Relaxed structures: WPtCd

Biaxial strain was applied to WPtCd in the (001) plane. Positive strain is tensile. Indices refer to the conventional cell of the ordered crystal (P4/nmm). The atoms and the rest of the lattice relaxed, so that the only stress is the imposed one.

WPtCd (P4/nmm), relaxed in r2SCAN (our DFT code):
{"group": "P4/nmm", "origin": 2, "cell": {"a": 2.8, "c": 12.921}, "sites": [["Cd", "2c", 0.25, 0.25, 0.6007], ["Pt", "2c", 0.25, 0.25, 0.2296], ["W", "2c", 0.25, 0.25, 0.9158]]}

WPtCd (P4/nmm), relaxed in SG4 (VASP):
{"group": "P4/nmm", "origin": 2, "cell": {"a": 2.789, "c": 12.792}, "sites": [["Cd", "2c", 0.25, 0.25, 0.5991], ["Pt", "2c", 0.25, 0.25, 0.2306], ["W", "2c", 0.25, 0.25, 0.9154]]}

WPtCd (P4/nmm), -3% biaxial strain in the (001) plane, relaxed in r2SCAN (our DFT code):
{"group": "P4/nmm", "origin": 2, "cell": {"a": 2.716, "c": 13.27}, "sites": [["Cd", "2c", 0.25, 0.25, 0.6008], ["Pt", "2c", 0.25, 0.25, 0.23], ["W", "2c", 0.25, 0.25, 0.9162]]}

WPtCd (P4/nmm), -3% biaxial strain in the (001) plane, relaxed in PBEsol (our DFT code):
{"group": "P4/nmm", "origin": 2, "cell": {"a": 2.704, "c": 13.141}, "sites": [["Cd", "2c", 0.25, 0.25, 0.5993], ["Pt", "2c", 0.25, 0.25, 0.231], ["W", "2c", 0.25, 0.25, 0.9159]]}

WPtCd (P4/nmm), -3% biaxial strain in the (001) plane, relaxed in SG4 (VASP):
{"group": "P4/nmm", "origin": 2, "cell": {"a": 2.706, "c": 13.136}, "sites": [["Cd", "2c", 0.25, 0.25, 0.5991], ["Pt", "2c", 0.25, 0.25, 0.2311], ["W", "2c", 0.25, 0.25, 0.9159]]}

WPtCd (P4/nmm), -3% biaxial strain in the (001) plane, relaxed in HSE06 (our DFT code):
{"group": "P4/nmm", "origin": 2, "cell": {"a": 2.71, "c": 13.26}, "sites": [["Cd", "2c", 0.25, 0.25, 0.6021], ["Pt", "2c", 0.25, 0.25, 0.2293], ["W", "2c", 0.25, 0.25, 0.9162]]}

WPtCd (P4/nmm), -1.5% biaxial strain in the (001) plane, relaxed in r2SCAN (our DFT code):
{"group": "P4/nmm", "origin": 2, "cell": {"a": 2.758, "c": 13.09}, "sites": [["Cd", "2c", 0.25, 0.25, 0.6008], ["Pt", "2c", 0.25, 0.25, 0.2295], ["W", "2c", 0.25, 0.25, 0.9162]]}

WPtCd (P4/nmm), -1.5% biaxial strain in the (001) plane, relaxed in PBEsol (our DFT code):
{"group": "P4/nmm", "origin": 2, "cell": {"a": 2.746, "c": 12.962}, "sites": [["Cd", "2c", 0.25, 0.25, 0.5993], ["Pt", "2c", 0.25, 0.25, 0.2305], ["W", "2c", 0.25, 0.25, 0.9159]]}

WPtCd (P4/nmm), -1.5% biaxial strain in the (001) plane, relaxed in SG4 (VASP):
{"group": "P4/nmm", "origin": 2, "cell": {"a": 2.748, "c": 12.96}, "sites": [["Cd", "2c", 0.25, 0.25, 0.5991], ["Pt", "2c", 0.25, 0.25, 0.2305], ["W", "2c", 0.25, 0.25, 0.9159]]}

WPtCd (P4/nmm), -1.5% biaxial strain in the (001) plane, relaxed in HSE06 (our DFT code):
{"group": "P4/nmm", "origin": 2, "cell": {"a": 2.752, "c": 13.083}, "sites": [["Cd", "2c", 0.25, 0.25, 0.6021], ["Pt", "2c", 0.25, 0.25, 0.2285], ["W", "2c", 0.25, 0.25, 0.9163]]}

WPtCd (P4/nmm), +1.5% biaxial strain in the (001) plane, relaxed in r2SCAN (our DFT code):
{"group": "P4/nmm", "origin": 2, "cell": {"a": 2.842, "c": 12.752}, "sites": [["Cd", "2c", 0.25, 0.25, 0.6007], ["Pt", "2c", 0.25, 0.25, 0.2297], ["W", "2c", 0.25, 0.25, 0.9153]]}

WPtCd (P4/nmm), +1.5% biaxial strain in the (001) plane, relaxed in PBEsol (our DFT code):
{"group": "P4/nmm", "origin": 2, "cell": {"a": 2.829, "c": 12.615}, "sites": [["Cd", "2c", 0.25, 0.25, 0.5991], ["Pt", "2c", 0.25, 0.25, 0.2307], ["W", "2c", 0.25, 0.25, 0.9151]]}

WPtCd (P4/nmm), +1.5% biaxial strain in the (001) plane, relaxed in SG4 (VASP):
{"group": "P4/nmm", "origin": 2, "cell": {"a": 2.831, "c": 12.618}, "sites": [["Cd", "2c", 0.25, 0.25, 0.599], ["Pt", "2c", 0.25, 0.25, 0.2307], ["W", "2c", 0.25, 0.25, 0.9151]]}

WPtCd (P4/nmm), +1.5% biaxial strain in the (001) plane, relaxed in HSE06 (our DFT code):
{"group": "P4/nmm", "origin": 2, "cell": {"a": 2.836, "c": 12.801}, "sites": [["Cd", "2c", 0.25, 0.25, 0.6023], ["Pt", "2c", 0.25, 0.25, 0.2285], ["W", "2c", 0.25, 0.25, 0.9156]]}

WPtCd (P4/nmm), +3% biaxial strain in the (001) plane, relaxed in r2SCAN (our DFT code):
{"group": "P4/nmm", "origin": 2, "cell": {"a": 2.884, "c": 12.542}, "sites": [["Cd", "2c", 0.25, 0.25, 0.6002], ["Pt", "2c", 0.25, 0.25, 0.2299], ["W", "2c", 0.25, 0.25, 0.9149]]}

WPtCd (P4/nmm), +3% biaxial strain in the (001) plane, relaxed in PBEsol (our DFT code):
{"group": "P4/nmm", "origin": 2, "cell": {"a": 2.871, "c": 12.408}, "sites": [["Cd", "2c", 0.25, 0.25, 0.5987], ["Pt", "2c", 0.25, 0.25, 0.2309], ["W", "2c", 0.25, 0.25, 0.9147]]}

WPtCd (P4/nmm), +3% biaxial strain in the (001) plane, relaxed in SG4 (VASP):
{"group": "P4/nmm", "origin": 2, "cell": {"a": 2.873, "c": 12.414}, "sites": [["Cd", "2c", 0.25, 0.25, 0.5987], ["Pt", "2c", 0.25, 0.25, 0.2308], ["W", "2c", 0.25, 0.25, 0.9147]]}

WPtCd (P4/nmm), +3% biaxial strain in the (001) plane, relaxed in HSE06 (our DFT code):
{"group": "P4/nmm", "origin": 2, "cell": {"a": 2.878, "c": 12.615}, "sites": [["Cd", "2c", 0.25, 0.25, 0.6019], ["Pt", "2c", 0.25, 0.25, 0.2287], ["W", "2c", 0.25, 0.25, 0.9149]]}

WPtCd (P4/nmm), +3% biaxial strain in the (001) plane, other dimensions held, relaxed in r2SCAN (our DFT code):
{"group": "P4/nmm", "origin": 2, "cell": {"a": 2.884, "c": 12.921}, "sites": [["Cd", "2c", 0.25, 0.25, 0.6058], ["Pt", "2c", 0.25, 0.25, 0.2254], ["W", "2c", 0.25, 0.25, 0.9164]]}

WPtCd (P4/nmm), +3% biaxial strain in the (001) plane, other dimensions held, relaxed in PBEsol (our DFT code):
{"group": "P4/nmm", "origin": 2, "cell": {"a": 2.871, "c": 12.79}, "sites": [["Cd", "2c", 0.25, 0.25, 0.604], ["Pt", "2c", 0.25, 0.25, 0.2264], ["W", "2c", 0.25, 0.25, 0.9162]]}

WPtCd (P4/nmm), +3% biaxial strain in the (001) plane, other dimensions held, relaxed in SG4 (VASP):
{"group": "P4/nmm", "origin": 2, "cell": {"a": 2.873, "c": 12.792}, "sites": [["Cd", "2c", 0.25, 0.25, 0.6038], ["Pt", "2c", 0.25, 0.25, 0.2264], ["W", "2c", 0.25, 0.25, 0.9161]]}

WPtCd (P4/nmm), +3% biaxial strain in the (001) plane, other dimensions held, relaxed in HSE06 (our DFT code):
{"group": "P4/nmm", "origin": 2, "cell": {"a": 2.878, "c": 12.951}, "sites": [["Cd", "2c", 0.25, 0.25, 0.6069], ["Pt", "2c", 0.25, 0.25, 0.2246], ["W", "2c", 0.25, 0.25, 0.9165]]}
